Relaxed structures: FeCoPtNi5

One point defect at a time was put into FeCoPtNi5: Fe vacancy; Ni vacancy (next to 4 Fe and 8 Ni). The perfect cell has 32 atoms. Its lattice was held, and the atoms relaxed.

FeCoPtNi5 (P4/mmm), spin-polarized, relaxed in PBEsol:
{"group": "P4/mmm", "cell": {"a": 3.551, "c": 7.081}, "sites": [["Co", "1d", 0.5, 0.5, 0.5], ["Fe", "1a", 0, 0, 0], ["Ni", "1c", 0.5, 0.5, 0], ["Ni", "4i", 0, 0.5, 0.2406], ["Pt", "1b", 0, 0, 0.5]]}

A neutral Fe vacancy in FeCoPtNi5 (P4/mmm), 32-atom cell, spin-polarized, relaxed in PBEsol:
{"group": "I4/mmm", "cell": {"a": 7.101, "c": 14.162}, "sites": [["Co", "8f", 0.25, 0.25, 0.25], ["Fe", "2b", 0, 0, 0.5], ["Fe", "4c", 0, 0.5, 0], ["Ni", "8h", 0.2498, 0.2498, 0], ["Ni", "16n", 0, 0.248, 0.119], ["Ni", "16n", 0, 0.2508, 0.3793], ["Pt", "4d", 0, 0.5, 0.25], ["Pt", "4e", 0, 0, 0.2485]]}

A neutral Ni vacancy (next to 4 Fe and 8 Ni) in FeCoPtNi5 (P4/mmm), 32-atom cell, spin-polarized, relaxed in PBEsol:
{"group": "I4/mmm", "cell": {"a": 7.101, "c": 14.162}, "sites": [["Co", "4d", 0, 0.5, 0.25], ["Co", "4e", 0, 0, 0.2511], ["Fe", "8h", 0.2468, 0.2468, 0.5], ["Ni", "2a", 0, 0, 0], ["Ni", "4c", 0, 0.5, 0], ["Ni", "16n", 0, 0.2474, 0.3806], ["Ni", "16n", 0, 0.2505, 0.1201], ["Pt", "8f", 0.25, 0.25, 0.25]]}
